Relaxed structures: CaMgAuAl

Films of CaMgAuAl were cut with (001), (100) or (110) faces. Each has the bulk's composition, and bare surfaces. Indices refer to the conventional cell of the ordered crystal (C2/m). The in-plane lattice was held at the bulk's, and all atoms relaxed.

The (100) surface of CaMgAuAl (C2/m), 10.3 Å film, relaxed in r2SCAN (VASP):
16
Lattice="4.3992 0 0 0 7.6474 0 0 0 21.9457" pbc="T T F"
Ca 0 2.083 6.527
Mg 2.2 6.935 7.38
Al 2.2 4.129 7.61
Au 0 5.351 8.035
Au 2.2 1.771 8.549
Mg 0 0.18 9.305
Al 0 3.168 9.526
Ca 2.2 5.433 10.435
Ca 2.2 1.616 11.511
Al 0 3.88 12.42
Mg 0 6.869 12.64
Au 2.2 5.277 13.397
Au 0 1.698 13.911
Al 2.2 2.919 14.336
Mg 2.2 0.113 14.565
Ca 0 4.966 15.419

The (100) surface of CaMgAuAl (C2/m), 10.3 Å film, relaxed in PBEsol (GPAW):
16
Lattice="4.4137 0 0 0 7.5912 0 0 0 21.9457" pbc="T T F"
Ca 0 2.052 6.587
Mg 2.207 6.912 7.397
Al 2.207 4.107 7.575
Au 0 5.315 8.038
Au 2.207 1.777 8.596
Mg 0 0.172 9.36
Al 0 3.143 9.563
Ca 2.207 5.38 10.407
Ca 2.207 1.617 11.539
Al 0 3.854 12.383
Mg 0 6.825 12.586
Au 2.207 5.22 13.35
Au 0 1.682 13.908
Al 2.207 2.89 14.371
Mg 2.207 0.085 14.549
Ca 0 4.945 15.359

The (110) surface of CaMgAuAl (C2/m), 8.1 Å film, relaxed in r2SCAN (VASP):
16
Lattice="7.6474 0.0482 0 -0.2637 5.6807 0 0 0 19.9741" pbc="T T F"
Mg 7.01 0.929 6.602
Al 4.156 0.722 6.791
Au 1.85 1.577 7.228
Ca 5.292 3.473 7.684
Ca 1.622 4.418 8.08
Au 5.46 0.402 9.021
Mg 0.199 1.608 9.411
Al 3.233 1.734 9.44
Al 3.854 4.391 10.534
Mg 6.887 4.516 10.563
Au 1.89 0.042 10.953
Ca 5.465 1.707 11.894
Ca 1.795 2.652 12.29
Au 5.237 4.548 12.746
Al 2.931 5.402 13.183
Mg 0.077 5.196 13.372

The (110) surface of CaMgAuAl (C2/m), 8.1 Å film, relaxed in PBEsol (GPAW):
16
Lattice="7.5912 -0.0002 0 -0.2972 5.6052 0 0 0 19.9741" pbc="T T F"
Mg 6.986 0.891 6.567
Al 4.138 0.653 6.738
Au 1.87 1.598 7.215
Ca 5.222 3.392 7.663
Ca 1.578 4.392 8.094
Au 5.422 0.379 9.001
Mg 0.203 1.611 9.415
Al 3.206 1.702 9.457
Al 3.791 4.295 10.518
Mg 6.793 4.387 10.559
Au 1.873 0.013 10.973
Ca 5.419 1.606 11.88
Ca 1.775 2.605 12.311
Au 5.127 4.399 12.759
Al 2.859 5.345 13.236
Mg 0.011 5.107 13.407
